Relaxed structures: Cs2RbMnO4

Films of Cs2RbMnO4 with (100) faces were cut to different thicknesses. Each has the bulk's composition, and bare surfaces. Indices refer to the conventional cell of the ordered crystal (Imm2). The in-plane lattice was held at the bulk's, and all atoms relaxed.

Cs2RbMnO4 (Imm2), spin-polarized, relaxed in PBEsol:
{"group": "Imm2", "cell": {"a": 6.267, "b": 8.496, "c": 6.645}, "sites": [["Cs", "4d", 0, 0.241, 0.0069], ["Mn", "2b", 0, 0.5, 0.56], ["O", "4c", 0.2178, 0.5, 0.711], ["O", "4d", 0, 0.334, 0.4193], ["Rb", "2a", 0, 0, 0.4965]]}

Cs2RbMnO4 (Imm2), spin-polarized, relaxed in r2SCAN:
{"group": "Imm2", "cell": {"a": 6.34, "b": 8.556, "c": 6.701}, "sites": [["Cs", "4d", 0, 0.2419, 0.0049], ["Mn", "2b", 0, 0.5, 0.5611], ["O", "4c", 0.2155, 0.5, 0.7106], ["O", "4d", 0, 0.3352, 0.4214], ["Rb", "2a", 0, 0, 0.4961]]}

The (100) surface of Cs2RbMnO4 (Imm2), 6.3 Å film, spin-polarized, relaxed in HSE06:
16
Lattice="8.5946 0 0 0 6.7555 0 0 0 18.8639" pbc="T T F"
O 0 5.234 6.836
Rb 4.297 0.198 7.515
Cs 1.965 3.331 7.973
Cs 6.63 3.331 7.973
O 1.424 0.486 8.112
O 7.171 0.486 8.112
Mn 0 6.327 8.071
O 4.297 2.017 9.348
O 0 5.395 9.516
Mn 4.297 2.949 10.793
O 2.873 3.863 10.752
O 5.721 3.863 10.752
Cs 2.333 6.708 10.891
Cs 6.262 6.708 10.891
Rb 0 3.576 11.349
O 4.297 1.856 12.028

The (100) surface of Cs2RbMnO4 (Imm2), 6.3 Å film, spin-polarized, relaxed in PBEsol:
16
Lattice="8.4955 0 0 0 6.6455 0 0 0 18.8639" pbc="T T F"
O 0 5.123 6.814
Rb 4.248 0.213 7.483
Cs 1.941 3.29 8.025
Cs 6.554 3.29 8.025
O 1.44 0.486 8.103
O 7.056 0.486 8.103
Mn 0 6.222 8.055
O 4.248 1.951 9.361
O 0 5.274 9.503
Mn 4.248 2.899 10.809
O 2.808 3.809 10.76
O 5.687 3.809 10.76
Cs 2.306 6.612 10.839
Cs 6.189 6.612 10.839
Rb 0 3.536 11.381
O 4.248 1.8 12.05

The (100) surface of Cs2RbMnO4 (Imm2), 6.3 Å film, spin-polarized, relaxed in r2SCAN:
16
Lattice="8.5547 0 0 0 6.6993 0 0 0 18.8639" pbc="T T F"
O 0 5.206 6.78
Rb 4.277 0.155 7.534
Cs 1.974 3.324 7.963
Cs 6.581 3.324 7.963
Mn 0 6.277 8.046
O 1.436 0.493 8.109
O 7.119 0.493 8.109
O 4.277 1.956 9.389
O 0 5.306 9.475
Mn 4.277 2.928 10.818
O 2.842 3.843 10.755
O 5.713 3.843 10.755
Cs 2.303 6.674 10.901
Cs 6.251 6.674 10.901
Rb 0 3.505 11.33
O 4.277 1.856 12.084

The (100) surface of Cs2RbMnO4 (Imm2), 9.4 Å film, spin-polarized, relaxed in HSE06:
24
Lattice="8.5946 0 0 0 6.7555 0 0 0 21.9973" pbc="T T F"
O 0 5.289 6.599
Rb 4.297 0.173 7.757
Cs 1.982 3.366 7.884
Cs 6.613 3.366 7.884
Mn 0 6.334 7.876
O 1.419 0.501 7.992
O 7.175 0.501 7.992
O 0 5.275 9.227
O 4.297 2.009 9.604
Mn 4.297 2.967 10.999
Rb 0 3.385 10.999
O 2.897 3.893 10.999
O 5.698 3.893 10.999
Cs 2.058 6.673 10.999
Cs 6.537 6.673 10.999
O 4.297 2.009 12.393
O 0 5.275 12.77
O 1.419 0.501 14.005
O 7.175 0.501 14.005
Cs 1.982 3.366 14.114
Cs 6.613 3.366 14.114
Mn 0 6.334 14.121
Rb 4.297 0.173 14.24
O 0 5.289 15.398

The (100) surface of Cs2RbMnO4 (Imm2), 9.4 Å film, spin-polarized, relaxed in PBEsol:
24
Lattice="8.4955 0 0 0 6.6455 0 0 0 21.9973" pbc="T T F"
O 0 5.187 6.65
Rb 4.248 0.157 7.76
Mn 0 6.242 7.932
Cs 1.973 3.328 7.965
Cs 6.523 3.328 7.965
O 1.43 0.518 8.055
O 7.065 0.518 8.055
O 0 5.172 9.286
O 4.248 1.953 9.596
Mn 4.248 2.913 10.999
Rb 0 3.264 10.999
O 2.832 3.836 10.999
O 5.664 3.836 10.999
Cs 2.037 6.568 10.999
Cs 6.458 6.568 10.999
O 4.248 1.953 12.401
O 0 5.172 12.711
O 1.43 0.518 13.942
O 7.065 0.518 13.942
Cs 1.973 3.328 14.032
Cs 6.523 3.328 14.032
Mn 0 6.242 14.066
Rb 4.248 0.157 14.237
O 0 5.187 15.347

The (100) surface of Cs2RbMnO4 (Imm2), 9.4 Å film, spin-polarized, relaxed in r2SCAN:
24
Lattice="8.5547 0 0 0 6.6993 0 0 0 21.9973" pbc="T T F"
O 0 5.251 6.601
Rb 4.277 0.134 7.753
Cs 1.996 3.357 7.908
Cs 6.558 3.357 7.908
Mn 0 6.29 7.896
O 1.43 0.515 8.018
O 7.125 0.515 8.018
O 0 5.22 9.248
O 4.277 1.97 9.599
Mn 4.277 2.934 10.999
Rb 0 3.296 10.999
O 2.864 3.86 10.999
O 5.691 3.86 10.999
Cs 2.058 6.637 10.999
Cs 6.496 6.637 10.999
O 4.277 1.97 12.398
O 0 5.22 12.75
O 1.43 0.515 13.979
O 7.125 0.515 13.979
Cs 1.996 3.357 14.089
Cs 6.558 3.357 14.089
Mn 0 6.29 14.102
Rb 4.277 0.134 14.244
O 0 5.251 15.396

The (100) surface of Cs2RbMnO4 (Imm2), 12.5 Å film, spin-polarized, relaxed in HSE06:
32
Lattice="8.5946 0 0 0 6.7555 0 0 0 25.1308" pbc="T T F"
O 0 5.31 6.627
Rb 4.297 0.141 7.697
Cs 1.948 3.35 7.867
Cs 6.647 3.35 7.867
Mn 0 6.326 7.922
O 1.419 0.488 8.053
O 7.175 0.488 8.053
O 4.297 2.162 9.334
O 0 5.27 9.277
Mn 4.297 2.981 10.814
O 2.899 3.908 10.907
O 5.696 3.908 10.907
Cs 2.036 6.673 10.977
Cs 6.559 6.673 10.977
Rb 0 3.436 11.142
O 4.297 1.863 12.074
O 0 5.24 13.057
Rb 4.297 0.058 13.989
O 1.398 0.53 14.224
O 7.196 0.53 14.224
Cs 2.261 3.296 14.154
Cs 6.333 3.296 14.154
Mn 0 6.359 14.317
O 0 5.539 15.797
O 4.297 1.892 15.853
O 2.878 3.866 17.077
O 5.717 3.866 17.077
Mn 4.297 2.949 17.208
Cs 2.35 6.728 17.263
Cs 6.245 6.728 17.263
Rb 0 3.519 17.434
O 4.297 1.932 18.504

The (100) surface of Cs2RbMnO4 (Imm2), 12.5 Å film, spin-polarized, relaxed in PBEsol:
32
Lattice="8.4955 0 0 0 6.6455 0 0 0 25.1308" pbc="T T F"
O 0 5.202 6.694
Rb 4.248 0.107 7.751
Cs 1.935 3.307 7.971
Cs 6.56 3.307 7.971
Mn 0 6.23 7.993
O 1.431 0.501 8.131
O 7.064 0.501 8.131
O 4.248 2.075 9.394
O 0 5.164 9.353
Mn 4.248 2.94 10.857
O 2.836 3.869 10.925
O 5.659 3.869 10.925
Cs 2.006 6.582 11.009
Cs 6.489 6.582 11.009
Rb 0 3.325 11.166
O 4.248 1.848 12.152
O 0 5.171 12.979
Rb 4.248 0.002 13.965
Cs 2.242 3.26 14.122
Cs 6.254 3.26 14.122
O 1.412 0.546 14.205
O 7.084 0.546 14.205
Mn 0 6.263 14.273
O 0 5.398 15.737
O 4.248 1.841 15.777
O 2.816 3.824 16.999
O 5.679 3.824 16.999
Mn 4.248 2.907 17.138
Cs 2.313 6.629 17.16
Cs 6.183 6.629 17.16
Rb 0 3.43 17.38
O 4.248 1.879 18.437

The (100) surface of Cs2RbMnO4 (Imm2), 12.5 Å film, spin-polarized, relaxed in r2SCAN:
32
Lattice="8.5547 0 0 0 6.6993 0 0 0 25.1308" pbc="T T F"
O 0 5.261 6.626
Rb 4.277 0.08 7.729
Cs 1.965 3.336 7.893
Cs 6.589 3.336 7.893
Mn 0 6.279 7.934
O 1.431 0.499 8.068
O 7.124 0.499 8.068
O 0 5.213 9.292
O 4.277 2.059 9.408
Mn 4.277 2.957 10.851
O 2.867 3.89 10.902
O 5.688 3.89 10.902
Cs 2.031 6.655 10.993
Cs 6.523 6.655 10.993
Rb 0 3.361 11.13
O 4.277 1.89 12.166
O 0 5.239 12.965
Rb 4.277 0.011 14.001
Cs 2.246 3.306 14.137
Cs 6.309 3.306 14.137
O 1.41 0.54 14.229
O 7.145 0.54 14.229
Mn 0 6.307 14.279
O 0 5.409 15.723
O 4.277 1.863 15.839
O 2.847 3.849 17.063
O 5.708 3.849 17.063
Mn 4.277 2.929 17.197
Cs 2.312 6.685 17.237
Cs 6.243 6.685 17.237
Rb 0 3.43 17.402
O 4.277 1.911 18.505

The (100) surface of Cs2RbMnO4 (Imm2), 15.7 Å film, spin-polarized, relaxed in HSE06:
40
Lattice="8.5946 0 0 0 6.7555 0 0 0 28.2642" pbc="T T F"
O 0 5.269 6.574
Rb 4.297 0.157 7.639
Cs 1.959 3.339 7.847
Cs 6.636 3.339 7.847
Mn 0 6.306 7.855
O 1.421 0.47 7.972
O 7.174 0.47 7.972
O 0 5.257 9.215
O 4.297 2.075 9.409
Mn 4.297 2.963 10.85
O 2.898 3.89 10.908
O 5.697 3.89 10.908
Cs 2.076 6.681 10.917
Cs 6.519 6.681 10.917
Rb 0 3.422 11.078
O 4.297 1.915 12.172
O 0 5.394 12.784
Rb 4.297 0.138 14.132
O 1.396 0.585 14.132
O 7.199 0.585 14.132
Cs 2.265 3.347 14.132
Cs 6.329 3.347 14.132
Mn 0 6.402 14.132
O 0 5.394 15.48
O 4.297 1.915 16.092
Rb 0 3.422 17.186
Cs 2.076 6.681 17.348
Cs 6.519 6.681 17.348
Mn 4.297 2.963 17.414
O 2.898 3.89 17.356
O 5.697 3.89 17.356
O 4.297 2.075 18.855
O 0 5.257 19.049
O 1.421 0.47 20.293
O 7.174 0.47 20.293
Cs 1.959 3.339 20.417
Cs 6.636 3.339 20.417
Mn 0 6.306 20.409
Rb 4.297 0.157 20.625
O 0 5.269 21.691

The (100) surface of Cs2RbMnO4 (Imm2), 15.7 Å film, spin-polarized, relaxed in PBEsol:
40
Lattice="8.4955 0 0 0 6.6455 0 0 0 28.2642" pbc="T T F"
O 0 5.164 6.683
Rb 4.248 0.137 7.718
Cs 1.944 3.298 7.989
Cs 6.552 3.298 7.989
Mn 0 6.211 7.969
O 1.433 0.483 8.092
O 7.063 0.483 8.092
O 0 5.152 9.333
O 4.248 2.016 9.477
Mn 4.248 2.918 10.918
O 2.835 3.845 10.971
O 5.661 3.845 10.971
Cs 2.048 6.583 10.982
Cs 6.448 6.583 10.982
Rb 0 3.306 11.151
O 4.248 1.874 12.254
O 0 5.294 12.78
Rb 4.248 0.075 14.132
O 1.406 0.609 14.132
O 7.089 0.609 14.132
Cs 2.256 3.31 14.132
Cs 6.239 3.31 14.132
Mn 0 6.313 14.132
O 0 5.294 15.484
O 4.248 1.874 16.01
Rb 0 3.306 17.113
Mn 4.248 2.918 17.346
O 2.835 3.845 17.294
O 5.661 3.845 17.294
Cs 2.048 6.583 17.282
Cs 6.448 6.583 17.282
O 4.248 2.016 18.787
O 0 5.152 18.931
O 1.433 0.483 20.172
O 7.063 0.483 20.172
Cs 1.944 3.298 20.276
Cs 6.552 3.298 20.276
Mn 0 6.211 20.295
Rb 4.248 0.137 20.546
O 0 5.164 21.581

The (100) surface of Cs2RbMnO4 (Imm2), 15.7 Å film, spin-polarized, relaxed in r2SCAN:
40
Lattice="8.5547 0 0 0 6.6993 0 0 0 28.2642" pbc="T T F"
O 0 5.234 6.596
Rb 4.277 0.109 7.68
Cs 1.973 3.331 7.888
Cs 6.582 3.331 7.888
Mn 0 6.265 7.895
O 1.432 0.487 8.018
O 7.123 0.487 8.018
O 0 5.203 9.255
O 4.277 2.017 9.454
Mn 4.277 2.938 10.884
O 2.866 3.867 10.925
O 5.689 3.867 10.925
Cs 2.068 6.651 10.953
Cs 6.486 6.651 10.953
Rb 0 3.334 11.091
O 4.277 1.906 12.228
O 0 5.325 12.779
Rb 4.277 0.083 14.132
O 1.407 0.584 14.132
O 7.148 0.584 14.132
Cs 2.255 3.349 14.132
Cs 6.299 3.349 14.132
Mn 0 6.341 14.132
O 0 5.325 15.486
O 4.277 1.906 16.036
Rb 0 3.334 17.173
O 2.866 3.867 17.34
O 5.689 3.867 17.34
Cs 2.068 6.651 17.312
Cs 6.486 6.651 17.312
Mn 4.277 2.938 17.381
O 4.277 2.017 18.81
O 0 5.203 19.01
O 1.432 0.487 20.247
O 7.123 0.487 20.247
Cs 1.973 3.331 20.377
Cs 6.582 3.331 20.377
Mn 0 6.265 20.369
Rb 4.277 0.109 20.584
O 0 5.234 21.669
